Relaxed structures: PtInGa

In PtInGa, one Pt atom in 8 was replaced by Ni or Pd. All runs used one cell of 24 atoms, in which the atoms and the lattice relaxed.

Ni substituting for Pt in PtInGa (F-43m), 1 in 8, relaxed in PBEsol (Quantum ESPRESSO):
{"group": "F-43m", "cell": {"a": 12.253}, "sites": [["Ga", "16e", 0.1216, 0.1216, 0.8784], ["Ga", "16e", 0.1265, 0.1265, 0.3735], ["In", "16e", 0.1197, 0.1197, 0.1197], ["In", "16e", 0.1258, 0.1258, 0.6258], ["Ni", "4a", 0, 0, 0], ["Pt", "4b", 0, 0, 0.5], ["Pt", "24g", 0.0018, 0.25, 0.25]]}

Pd substituting for Pt in PtInGa (F-43m), 1 in 8, relaxed in PBEsol (Quantum ESPRESSO):
{"group": "F-43m", "cell": {"a": 12.316}, "sites": [["Ga", "16e", 0.1253, 0.1253, 0.3747], ["Ga", "16e", 0.1255, 0.1255, 0.8745], ["In", "16e", 0.124, 0.124, 0.124], ["In", "16e", 0.125, 0.125, 0.625], ["Pd", "4a", 0, 0, 0], ["Pt", "4b", 0, 0, 0.5], ["Pt", "24g", 0.0003, 0.25, 0.25]]}
